Relaxed structures: LuPtSn

Biaxial strain was applied to LuPtSn in the (0001) plane. Positive strain is tensile. Indices refer to the conventional cell of the ordered crystal (P-62m). The atoms and the rest of the lattice relaxed, so that the only stress is the imposed one.

LuPtSn (P-62m), +1% biaxial strain in the (0001) plane, relaxed in r2SCAN (VASP):
{"group": "P-62m", "cell": {"a": 7.48, "c": 3.903}, "sites": [["Lu", "3f", 0, 0.5975, 0], ["Pt", "1a", 0, 0, 0], ["Pt", "2d", "1/3", "2/3", 0.5], ["Sn", "3g", 0, 0.2622, 0.5]]}

LuPtSn (P-62m), +1% biaxial strain in the (0001) plane, relaxed in PBE (VASP):
{"group": "P-62m", "cell": {"a": 7.541, "c": 3.908}, "sites": [["Lu", "3f", 0, 0.5981, 0], ["Pt", "1a", 0, 0, 0], ["Pt", "2d", "1/3", "2/3", 0.5], ["Sn", "3g", 0, 0.263, 0.5]]}

LuPtSn (P-62m), +2% biaxial strain in the (0001) plane, relaxed in r2SCAN (VASP):
{"group": "P-62m", "cell": {"a": 7.554, "c": 3.829}, "sites": [["Lu", "3f", 0, 0.6002, 0], ["Pt", "1a", 0, 0, 0], ["Pt", "2d", "1/3", "2/3", 0.5], ["Sn", "3g", 0, 0.2649, 0.5]]}

LuPtSn (P-62m), +2% biaxial strain in the (0001) plane, relaxed in PBE (VASP):
{"group": "P-62m", "cell": {"a": 7.616, "c": 3.845}, "sites": [["Lu", "3f", 0, 0.6003, 0], ["Pt", "1a", 0, 0, 0], ["Pt", "2d", "1/3", "2/3", 0.5], ["Sn", "3g", 0, 0.265, 0.5]]}

LuPtSn (P-62m), +3% biaxial strain in the (0001) plane, relaxed in r2SCAN (VASP):
{"group": "P-62m", "cell": {"a": 7.629, "c": 3.783}, "sites": [["Lu", "3f", 0, 0.602, 0], ["Pt", "1a", 0, 0, 0], ["Pt", "2d", "1/3", "2/3", 0.5], ["Sn", "3g", 0, 0.266, 0.5]]}

LuPtSn (P-62m), +3% biaxial strain in the (0001) plane, relaxed in PBE (VASP):
{"group": "P-62m", "cell": {"a": 7.69, "c": 3.8}, "sites": [["Lu", "3f", 0, 0.6017, 0], ["Pt", "1a", 0, 0, 0], ["Pt", "2d", "1/3", "2/3", 0.5], ["Sn", "3g", 0, 0.2658, 0.5]]}

LuPtSn (P-62m), +3% biaxial strain in the (0001) plane, other dimensions held, relaxed in r2SCAN (VASP):
{"group": "P-62m", "cell": {"a": 7.629, "c": 3.951}, "sites": [["Lu", "3f", 0, 0.599, 0], ["Pt", "1a", 0, 0, 0], ["Pt", "2d", "1/3", "2/3", 0.5], ["Sn", "3g", 0, 0.2626, 0.5]]}

LuPtSn (P-62m), +3% biaxial strain in the (0001) plane, other dimensions held, relaxed in PBE (VASP):
{"group": "P-62m", "cell": {"a": 7.69, "c": 3.968}, "sites": [["Lu", "3f", 0, 0.5989, 0], ["Pt", "1a", 0, 0, 0], ["Pt", "2d", "1/3", "2/3", 0.5], ["Sn", "3g", 0, 0.2631, 0.5]]}
